Relaxed structures: RuAsP

The amount of S in RuAsP was varied, by putting it in place of one P atom in cells of 24 and 12 atoms. In each cell the atoms and the lattice relaxed.

RuAsP (P2/m), relaxed in r2SCAN:
{"group": "P2/m", "cell": {"a": 5.278, "b": 2.952, "c": 6.059, "beta": 91.69}, "sites": [["As", "2m", 0.1709, 0, 0.6347], ["P", "2n", 0.3359, 0.5, 0.1261], ["Ru", "1a", 0, 0, 0], ["Ru", "1h", 0.5, 0.5, 0.5]]}

S substituting for P in RuAsP (P2/m), 12.5% S, relaxed in r2SCAN:
24
Lattice="-5.2641 5.9636 -0.0096 -5.2641 -5.9636 -0.0096 5.0729 0 6.0546" pbc="T T T"
Ru -5.256 -2.875 -0.008
Ru -5.284 0.012 -0.007
Ru -5.284 2.97 -0.007
Ru -5.256 5.857 -0.008
S -3.536 -4.473 0.72
P -3.515 1.491 0.744
P -3.52 -1.44 0.757
P -3.52 4.422 0.757
As -0.975 -2.981 2.215
As -6.24 -0.001 2.205
As -0.974 -0.016 2.203
As -0.974 2.998 2.203
Ru -2.728 -1.494 3.018
Ru -2.73 1.491 3.033
Ru -2.728 4.476 3.018
Ru -2.728 -4.473 3.051
As -4.488 -2.979 3.833
As -4.485 -0.021 3.831
As 0.777 -0.002 3.843
As -4.485 3.003 3.831
P -1.888 1.491 5.239
P -1.924 -4.473 5.274
P -1.934 -1.508 5.286
P -1.934 4.49 5.286

S substituting for P in RuAsP (P2/m), 12.5% S, relaxed in PBEsol:
24
Lattice="-5.2584 5.8777 0.0017 -5.2584 -5.8777 0.0017 5.0545 0 6.007" pbc="T T T"
Ru -5.246 -2.856 0.007
Ru -5.278 0.002 0.005
Ru -5.278 2.937 0.005
Ru -5.246 5.795 0.007
S -3.533 -4.408 0.741
P -3.513 -1.419 0.77
P -3.511 1.469 0.755
P -3.513 4.358 0.77
As -0.98 -2.936 2.191
As -6.239 -0.003 2.193
As -0.979 -0.013 2.181
As -0.979 2.952 2.181
Ru -2.737 -4.408 3.024
Ru -2.732 -1.472 3.005
Ru -2.734 1.469 3.018
Ru -2.732 4.411 3.005
As -4.491 -2.935 3.832
As -4.488 -0.016 3.829
As 0.768 -0.004 3.83
As -4.488 2.955 3.829
P -1.937 -4.408 5.237
P -1.947 -1.489 5.248
P -1.897 1.469 5.202
P -1.947 4.428 5.248

S substituting for P in RuAsP (P2/m), 25% S, relaxed in r2SCAN:
12
Lattice="0 -6.0394 0 5.2452 -3.0197 0.0072 -0.1931 3.0197 6.0322" pbc="T T T"
Ru 5.231 -5.949 0.012
Ru 5.231 -3.11 0.012
S 1.714 -4.53 0.735
P 1.748 -1.51 0.751
As 4.266 -6.031 2.215
As 4.266 -3.028 2.215
Ru 2.523 -4.53 3.048
Ru 2.524 -1.51 3.033
As 0.775 -3.029 3.835
As 0.775 0.009 3.835
P 3.382 -1.51 5.24
P 3.318 -4.53 5.281

S substituting for P in RuAsP (P2/m), 25% S, relaxed in PBEsol:
12
Lattice="0 -5.9487 0 5.2383 -2.9744 -0.0053 -0.2071 2.9744 5.9957" pbc="T T T"
Ru 5.229 -5.872 0.003
Ru 5.229 -3.051 0.003
S 1.711 -4.462 0.743
P 1.751 -1.487 0.75
As 4.253 -5.942 2.18
As 4.253 -2.981 2.18
Ru 2.507 -4.462 3.009
Ru 2.511 -1.487 3.008
As 0.764 -2.982 3.823
As 0.764 0.007 3.823
P 3.301 -4.462 5.229
P 3.359 -1.487 5.193
